Relaxed structures: Pt2S3Se

Sheets with different numbers of layers were taken from layered Pt2S3Se, stacked as in the bulk. Each sheet stands free in vacuum, and its atoms and in-plane lattice relaxed.

Pt2S3Se (P21/m), relaxed in HSE06+D3 (VASP):
{"group": "P2_1/m", "cell": {"a": 8.073, "b": 3.574, "c": 8.157, "beta": 99.4}, "sites": [["Pt", "2e", 0.1189, 0.25, 0.3734], ["Pt", "2e", 0.3707, 0.75, 0.118], ["S", "2e", 0.1598, 0.75, 0.5694], ["S", "2e", 0.3448, 0.25, 0.923], ["S", "2e", 0.3975, 0.25, 0.3138], ["Se", "2e", 0.0735, 0.75, 0.1628]]}

Pt2S3Se (P21/m), relaxed in rev-vdW-DF2 (Quantum ESPRESSO):
{"group": "P2_1/m", "cell": {"a": 8.032, "b": 3.63, "c": 8.055, "beta": 102.65}, "sites": [["Pt", "2e", 0.1209, 0.25, 0.376], ["Pt", "2e", 0.3726, 0.75, 0.1202], ["S", "2e", 0.1653, 0.75, 0.5794], ["S", "2e", 0.3383, 0.25, 0.9181], ["S", "2e", 0.4057, 0.25, 0.3239], ["Se", "2e", 0.0702, 0.75, 0.1582]]}

Pt2S3Se (P21/m), relaxed in r2SCAN+D3(BJ) (VASP):
{"group": "P2_1/m", "cell": {"a": 8.095, "b": 3.592, "c": 8.138, "beta": 99.97}, "sites": [["Pt", "2e", 0.1199, 0.25, 0.3745], ["Pt", "2e", 0.3715, 0.75, 0.1189], ["S", "2e", 0.1613, 0.75, 0.5733], ["S", "2e", 0.343, 0.25, 0.9213], ["S", "2e", 0.4004, 0.25, 0.3179], ["Se", "2e", 0.0731, 0.75, 0.1618]]}

A sheet of Pt2S3Se (P21/m), 1 layer, relaxed in HSE06+D3 (VASP):
12
Lattice="12.2919 0 0 0 3.5489 0 0 0 15.7445" pbc="T T F"
Se 11.762 2.662 6.42
S 2.611 0.887 6.623
S 8.647 0.887 6.667
S 5.634 2.662 6.776
Pt 10.728 0.887 7.803
Pt 1.55 2.662 7.793
Pt 7.695 2.662 7.941
Pt 4.581 0.887 7.951
S 0.497 0.887 8.969
S 3.52 2.662 9.121
S 9.776 2.662 9.078
Se 6.662 0.887 9.324

A sheet of Pt2S3Se (P21/m), 1 layer, relaxed in rev-vdW-DF2 (Quantum ESPRESSO):
12
Lattice="12.4057 0 0 0 3.5816 0 0 0 15.7445" pbc="T T F"
Se 11.87 2.686 6.394
S 2.638 0.895 6.604
S 8.725 0.895 6.65
S 5.688 2.686 6.763
Pt 10.827 0.895 7.8
Pt 1.564 2.686 7.79
Pt 7.767 2.686 7.945
Pt 4.624 0.895 7.955
S 0.5 0.895 8.981
S 3.55 2.686 9.14
S 9.868 2.686 9.095
Se 6.724 0.895 9.35

A sheet of Pt2S3Se (P21/m), 1 layer, relaxed in r2SCAN+D3(BJ) (VASP):
12
Lattice="12.3354 0 0 0 3.5614 0 0 0 15.7445" pbc="T T F"
Se 11.803 2.671 6.402
S 2.622 0.89 6.608
S 8.677 0.89 6.652
S 5.655 2.671 6.761
Pt 10.766 0.89 7.802
Pt 1.555 2.671 7.793
Pt 7.723 2.671 7.942
Pt 4.598 0.89 7.952
S 0.498 0.89 8.983
S 3.531 2.671 9.137
S 9.811 2.671 9.093
Se 6.686 0.89 9.342

A sheet of Pt2S3Se (P21/m), 2 layers, relaxed in HSE06+D3 (VASP):
24
Lattice="12.3248 0 0 0 3.559 0 0 0 20.77" pbc="T T F"
Se 11.814 2.669 6.254
S 2.622 0.89 6.471
S 8.699 0.89 6.47
S 5.655 2.669 6.6
Pt 10.773 0.89 7.627
Pt 1.563 2.669 7.639
Pt 7.739 2.669 7.742
Pt 4.606 0.89 7.783
S 0.503 0.89 8.802
S 3.543 2.669 8.945
S 9.814 2.669 8.881
Se 6.712 0.89 9.104
Se 5.584 2.669 11.666
S 8.753 0.89 11.825
S 2.481 0.89 11.889
S 11.793 2.669 11.968
Pt 4.557 0.89 13.028
Pt 7.69 2.669 12.987
Pt 10.732 0.89 13.131
Pt 1.522 2.669 13.143
S 6.64 0.89 14.17
S 3.596 2.669 14.3
S 9.673 2.669 14.299
Se 0.481 0.89 14.516

A sheet of Pt2S3Se (P21/m), 2 layers, relaxed in rev-vdW-DF2 (Quantum ESPRESSO):
24
Lattice="12.4664 0 0 0 3.6008 0 0 0 20.77" pbc="T T F"
Se 11.944 2.701 6.34
S 8.802 0.9 6.544
S 2.637 0.9 6.563
S 5.712 2.701 6.679
Pt 10.891 0.9 7.732
Pt 1.57 2.701 7.752
Pt 7.826 2.701 7.833
Pt 4.651 0.9 7.885
S 0.497 0.9 8.931
S 9.918 2.701 8.998
S 3.58 2.701 9.066
Se 6.788 0.9 9.207
Se 5.649 2.701 11.563
S 8.857 0.9 11.704
S 2.519 0.9 11.772
S 11.94 2.701 11.839
Pt 4.611 0.9 12.937
Pt 7.786 2.701 12.885
Pt 10.866 0.9 13.018
Pt 1.545 2.701 13.038
S 6.724 0.9 14.091
S 3.635 2.701 14.226
S 9.8 2.701 14.207
Se 0.492 0.9 14.43

A sheet of Pt2S3Se (P21/m), 2 layers, relaxed in r2SCAN+D3(BJ) (VASP):
24
Lattice="12.375 0 0 0 3.574 0 0 0 20.77" pbc="T T F"
Se 11.859 2.681 6.273
S 2.625 0.894 6.491
S 8.736 0.894 6.48
S 5.673 2.681 6.611
Pt 10.814 0.894 7.661
Pt 1.563 2.681 7.677
Pt 4.62 0.894 7.814
Pt 7.768 2.681 7.767
S 0.498 0.894 8.856
S 9.848 2.681 8.927
S 3.554 2.681 8.992
Se 6.739 0.894 9.139
Se 5.606 2.681 11.631
S 2.497 0.894 11.843
S 8.792 0.894 11.778
S 11.847 2.681 11.914
Pt 4.577 0.894 13.003
Pt 7.725 2.681 12.956
Pt 10.782 0.894 13.093
Pt 1.532 2.681 13.109
S 6.672 0.894 14.159
S 3.61 2.681 14.29
S 9.721 2.681 14.279
Se 0.487 0.894 14.497
